Relaxed structures: BaBiO2I

In BaBiO2I, every I atom was replaced by Cl or Br. Each began in the structure of BaBiO2I, and the atoms and the lattice relaxed within its symmetry.

BaBiO2I (I4mm), relaxed in r2SCAN+D3(BJ) (our DFT code):
{"group": "I4mm", "cell": {"a": 4.119, "c": 14.265}, "sites": [["Ba", "2a", 0, 0, 0.9864], ["Bi", "2a", 0, 0, 0.6606], ["I", "2a", 0, 0, 0.3334], ["O", "4b", 0, 0.5, 0.0952]]}

BaBiO2I (I4mm), relaxed in WC (SIESTA):
{"group": "I4mm", "cell": {"a": 4.138, "c": 13.847}, "sites": [["Ba", "2a", 0, 0, 0.9866], ["Bi", "2a", 0, 0, 0.6658], ["I", "2a", 0, 0, 0.3296], ["O", "4b", 0, 0.5, 0.0944]]}

BaBiO2Cl (I4mm), relaxed in r2SCAN (our DFT code):
{"group": "I4mm", "cell": {"a": 4.029, "c": 13.426}, "sites": [["Ba", "2a", 0, 0, 0.9707], ["Bi", "2a", 0, 0, 0.6642], ["Cl", "2a", 0, 0, 0.349], ["O", "4b", 0, 0.5, 0.0934]]}

BaBiO2Cl (I4mm), relaxed in PBEsol (our DFT code):
{"group": "I4mm", "cell": {"a": 4.007, "c": 13.123}, "sites": [["Ba", "2a", 0, 0, 0.9704], ["Bi", "2a", 0, 0, 0.6669], ["Cl", "2a", 0, 0, 0.3469], ["O", "4b", 0, 0.5, 0.0933]]}

BaBiO2Cl (I4mm), relaxed in WC (SIESTA):
{"group": "I4mm", "cell": {"a": 4.033, "c": 12.871}, "sites": [["Ba", "2a", 0, 0, 0.9702], ["Bi", "2a", 0, 0, 0.6716], ["Cl", "2a", 0, 0, 0.3424], ["O", "4b", 0, 0.5, 0.0933]]}

BaBiO2Br (I4mm), relaxed in r2SCAN (our DFT code):
{"group": "I4mm", "cell": {"a": 4.07, "c": 13.797}, "sites": [["Ba", "2a", 0, 0, 0.9777], ["Bi", "2a", 0, 0, 0.6627], ["Br", "2a", 0, 0, 0.3418], ["O", "4b", 0, 0.5, 0.0943]]}

BaBiO2Br (I4mm), relaxed in PBEsol (our DFT code):
{"group": "I4mm", "cell": {"a": 4.047, "c": 13.442}, "sites": [["Ba", "2a", 0, 0, 0.9774], ["Bi", "2a", 0, 0, 0.6658], ["Br", "2a", 0, 0, 0.3389], ["O", "4b", 0, 0.5, 0.0943]]}

BaBiO2Br (I4mm), relaxed in r2SCAN+D3(BJ) (our DFT code):
{"group": "I4mm", "cell": {"a": 4.054, "c": 13.57}, "sites": [["Ba", "2a", 0, 0, 0.9767], ["Bi", "2a", 0, 0, 0.6648], ["Br", "2a", 0, 0, 0.3397], ["O", "4b", 0, 0.5, 0.0948]]}

BaBiO2Br (I4mm), relaxed in WC (SIESTA):
{"group": "I4mm", "cell": {"a": 4.075, "c": 13.187}, "sites": [["Ba", "2a", 0, 0, 0.977], ["Bi", "2a", 0, 0, 0.6701], ["Br", "2a", 0, 0, 0.3355], ["O", "4b", 0, 0.5, 0.0941]]}

BaBiO2Br (I4mm), held on the lattice of BaBiO2I, relaxed in r2SCAN (our DFT code):
{"group": "I4mm", "cell": {"a": 4.136, "c": 14.474}, "sites": [["Ba", "2a", 0, 0, 0.9802], ["Bi", "2a", 0, 0, 0.6548], ["Br", "2a", 0, 0, 0.3519], ["O", "4b", 0, 0.5, 0.092]]}

BaBiO2Br (I4mm), held on the lattice of BaBiO2I, relaxed in PBEsol (our DFT code):
{"group": "I4mm", "cell": {"a": 4.107, "c": 14.072}, "sites": [["Ba", "2a", 0, 0, 0.98], ["Bi", "2a", 0, 0, 0.6583], ["Br", "2a", 0, 0, 0.3479], ["O", "4b", 0, 0.5, 0.0923]]}

BaBiO2Br (I4mm), held on the lattice of BaBiO2I, relaxed in WC (SIESTA):
{"group": "I4mm", "cell": {"a": 4.138, "c": 13.849}, "sites": [["Ba", "2a", 0, 0, 0.9803], ["Bi", "2a", 0, 0, 0.6629], ["Br", "2a", 0, 0, 0.3428], ["O", "4b", 0, 0.5, 0.0924]]}
